Relaxed structures: SnPtS3Se

In SnPtS3Se, every Sn atom was replaced by Ge or Pb. Each began in the structure of SnPtS3Se, and the atoms and the lattice relaxed within its symmetry.

SnPtS3Se (C2/m), relaxed in PBEsol:
{"group": "C2/m", "cell": {"a": 12.407, "b": 7.244, "c": 7.313, "beta": 124.38}, "sites": [["Pt", "4f", 0.25, 0.25, 0.5], ["S", "4i", 0.2483, 0, 0.709], ["S", "8j", 0.0173, 0.25, 0.2671], ["Se", "4i", 0.2391, 0.5, 0.7271], ["Sn", "2a", 0, 0, 0], ["Sn", "2c", 0, 0, 0.5]]}

GePtS3Se (C2/m), relaxed in PBEsol:
{"group": "C2/m", "cell": {"a": 11.839, "b": 7.215, "c": 6.842, "beta": 123.48}, "sites": [["Ge", "2a", 0, 0, 0], ["Ge", "2c", 0, 0, 0.5], ["Pt", "4f", 0.25, 0.25, 0.5], ["S", "4i", 0.2412, 0, 0.7157], ["S", "8j", 0.0104, 0.2367, 0.2604], ["Se", "4i", 0.2456, 0.5, 0.7497]]}

PbPtS3Se (C2/m), relaxed in PBEsol:
{"group": "C2/m", "cell": {"a": 12.81, "b": 7.234, "c": 7.661, "beta": 124.99}, "sites": [["Pb", "2a", 0, 0, 0], ["Pb", "2c", 0, 0, 0.5], ["Pt", "4f", 0.25, 0.25, 0.5], ["S", "4i", 0.2484, 0.5, 0.298], ["S", "8j", 0.0235, 0.2598, 0.2737], ["Se", "4i", 0.2358, 0.5, 0.7125]]}

PbPtS3Se (C2/m), held on the lattice of SnPtS3Se, relaxed in r2SCAN:
{"group": "C2/m", "cell": {"a": 12.505, "b": 7.275, "c": 7.358, "beta": 124.46}, "sites": [["Pb", "2a", 0, 0, 0], ["Pb", "2c", 0, 0, 0.5], ["Pt", "4f", 0.25, 0.25, 0.5], ["S", "4i", 0.246, 0.5, 0.286], ["S", "8j", 0.0188, 0.2608, 0.2684], ["Se", "4i", 0.2345, 0.5, 0.7215]]}

PbPtS3Se (C2/m), held on the lattice of SnPtS3Se, relaxed in PBEsol:
{"group": "C2/m", "cell": {"a": 12.407, "b": 7.244, "c": 7.313, "beta": 124.38}, "sites": [["Pb", "2a", 0, 0, 0], ["Pb", "2c", 0, 0, 0.5], ["Pt", "4f", 0.25, 0.25, 0.5], ["S", "4i", 0.2451, 0.5, 0.2862], ["S", "8j", 0.0187, 0.2636, 0.2685], ["Se", "4i", 0.2321, 0.5, 0.7193]]}
